Relaxed structures: ZrNbMo2S8

In ZrNbMo2S8, every Zr atom was replaced by Ti, Sn or Hf. Each began in the structure of ZrNbMo2S8, and the atoms and the lattice relaxed within its symmetry.

ZrNbMo2S8 (P-6m2), relaxed in HSE06+D3(BJ) (VASP):
{"group": "P-6m2", "cell": {"a": 3.244, "c": 23.689}, "sites": [["Mo", "2h", "1/3", "2/3", 0.2481], ["Nb", "1e", "2/3", "1/3", 0], ["S", "2h", "1/3", "2/3", 0.0658], ["S", "2h", "1/3", "2/3", 0.431], ["S", "2i", "2/3", "1/3", 0.1845], ["S", "2i", "2/3", "1/3", 0.3116], ["Zr", "1f", "2/3", "1/3", 0.5]]}

TiNbMo2S8 (P-6m2), relaxed in rev-vdW-DF2 (VASP):
{"group": "P-6m2", "cell": {"a": 3.242, "c": 24.305}, "sites": [["Mo", "2h", "1/3", "2/3", 0.2509], ["Nb", "1e", "2/3", "1/3", 0], ["S", "2h", "1/3", "2/3", 0.0656], ["S", "2h", "1/3", "2/3", 0.4372], ["S", "2i", "2/3", "1/3", 0.1875], ["S", "2i", "2/3", "1/3", 0.3144], ["Ti", "1f", "2/3", "1/3", 0.5]]}

TiNbMo2S8 (P-6m2), relaxed in HSE06+D3(BJ) (VASP):
{"group": "P-6m2", "cell": {"a": 3.187, "c": 23.551}, "sites": [["Mo", "2h", "1/3", "2/3", 0.2505], ["Nb", "1e", "2/3", "1/3", 0], ["S", "2h", "1/3", "2/3", 0.067], ["S", "2h", "1/3", "2/3", 0.436], ["S", "2i", "2/3", "1/3", 0.1858], ["S", "2i", "2/3", "1/3", 0.3152], ["Ti", "1f", "2/3", "1/3", 0.5]]}

SnNbMo2S8 (P-6m2), relaxed in r2SCAN+D3(BJ) (VASP):
{"group": "P-6m2", "cell": {"a": 3.314, "c": 24.384}, "sites": [["Mo", "2h", "1/3", "2/3", 0.249], ["Nb", "1e", "2/3", "1/3", 0], ["S", "2h", "1/3", "2/3", 0.0638], ["S", "2h", "1/3", "2/3", 0.4329], ["S", "2i", "2/3", "1/3", 0.1871], ["S", "2i", "2/3", "1/3", 0.3108], ["Sn", "1f", "2/3", "1/3", 0.5]]}

SnNbMo2S8 (P-6m2), relaxed in rev-vdW-DF2 (VASP):
{"group": "P-6m2", "cell": {"a": 3.316, "c": 24.266}, "sites": [["Mo", "2h", "1/3", "2/3", 0.2495], ["Nb", "1e", "2/3", "1/3", 0], ["S", "2h", "1/3", "2/3", 0.0647], ["S", "2h", "1/3", "2/3", 0.4315], ["S", "2i", "2/3", "1/3", 0.1868], ["S", "2i", "2/3", "1/3", 0.3122], ["Sn", "1f", "2/3", "1/3", 0.5]]}

SnNbMo2S8 (P-6m2), relaxed in HSE06+D3(BJ) (VASP):
{"group": "P-6m2", "cell": {"a": 3.256, "c": 23.559}, "sites": [["Mo", "2h", "1/3", "2/3", 0.2493], ["Nb", "1e", "2/3", "1/3", 0], ["S", "2h", "1/3", "2/3", 0.066], ["S", "2h", "1/3", "2/3", 0.4308], ["S", "2i", "2/3", "1/3", 0.1855], ["S", "2i", "2/3", "1/3", 0.313], ["Sn", "1f", "2/3", "1/3", 0.5]]}

HfNbMo2S8 (P-6m2), relaxed in r2SCAN+D3(BJ) (VASP) (doubtful):
{"group": "P-6m2", "cell": {"a": 3.297, "c": 24.491}, "sites": [["Hf", "1f", "2/3", "1/3", 0.5], ["Mo", "2h", "1/3", "2/3", 0.2482], ["Nb", "1e", "2/3", "1/3", 0], ["S", "2h", "1/3", "2/3", 0.0637], ["S", "2h", "1/3", "2/3", 0.4343], ["S", "2i", "2/3", "1/3", 0.1864], ["S", "2i", "2/3", "1/3", 0.31]]}

HfNbMo2S8 (P-6m2), relaxed in rev-vdW-DF2 (VASP):
{"group": "P-6m2", "cell": {"a": 3.292, "c": 24.434}, "sites": [["Hf", "1f", "2/3", "1/3", 0.5], ["Mo", "2h", "1/3", "2/3", 0.2483], ["Nb", "1e", "2/3", "1/3", 0], ["S", "2h", "1/3", "2/3", 0.0645], ["S", "2h", "1/3", "2/3", 0.4334], ["S", "2i", "2/3", "1/3", 0.1858], ["S", "2i", "2/3", "1/3", 0.3108]]}

HfNbMo2S8 (P-6m2), relaxed in HSE06+D3(BJ) (VASP):
{"group": "P-6m2", "cell": {"a": 3.238, "c": 23.675}, "sites": [["Hf", "1f", "2/3", "1/3", 0.5], ["Mo", "2h", "1/3", "2/3", 0.2483], ["Nb", "1e", "2/3", "1/3", 0], ["S", "2h", "1/3", "2/3", 0.066], ["S", "2h", "1/3", "2/3", 0.4319], ["S", "2i", "2/3", "1/3", 0.1847], ["S", "2i", "2/3", "1/3", 0.312]]}

TiNbMo2S8 (P-6m2), held on the lattice of ZrNbMo2S8, relaxed in r2SCAN+D3(BJ) (VASP):
{"group": "P-6m2", "cell": {"a": 3.304, "c": 24.493}, "sites": [["Mo", "2h", "1/3", "2/3", 0.2507], ["Nb", "1e", "2/3", "1/3", 0], ["S", "2h", "1/3", "2/3", 0.0637], ["S", "2h", "1/3", "2/3", 0.4387], ["S", "2i", "2/3", "1/3", 0.189], ["S", "2i", "2/3", "1/3", 0.3125], ["Ti", "1f", "2/3", "1/3", 0.5]]}

TiNbMo2S8 (P-6m2), held on the lattice of ZrNbMo2S8, relaxed in rev-vdW-DF2 (VASP):
{"group": "P-6m2", "cell": {"a": 3.299, "c": 24.449}, "sites": [["Mo", "2h", "1/3", "2/3", 0.2509], ["Nb", "1e", "2/3", "1/3", 0], ["S", "2h", "1/3", "2/3", 0.0645], ["S", "2h", "1/3", "2/3", 0.4381], ["S", "2i", "2/3", "1/3", 0.1885], ["S", "2i", "2/3", "1/3", 0.3133], ["Ti", "1f", "2/3", "1/3", 0.5]]}

TiNbMo2S8 (P-6m2), held on the lattice of ZrNbMo2S8, relaxed in HSE06+D3(BJ) (VASP):
{"group": "P-6m2", "cell": {"a": 3.244, "c": 23.688}, "sites": [["Mo", "2h", "1/3", "2/3", 0.2505], ["Nb", "1e", "2/3", "1/3", 0], ["S", "2h", "1/3", "2/3", 0.0659], ["S", "2h", "1/3", "2/3", 0.4369], ["S", "2i", "2/3", "1/3", 0.1869], ["S", "2i", "2/3", "1/3", 0.3141], ["Ti", "1f", "2/3", "1/3", 0.5]]}
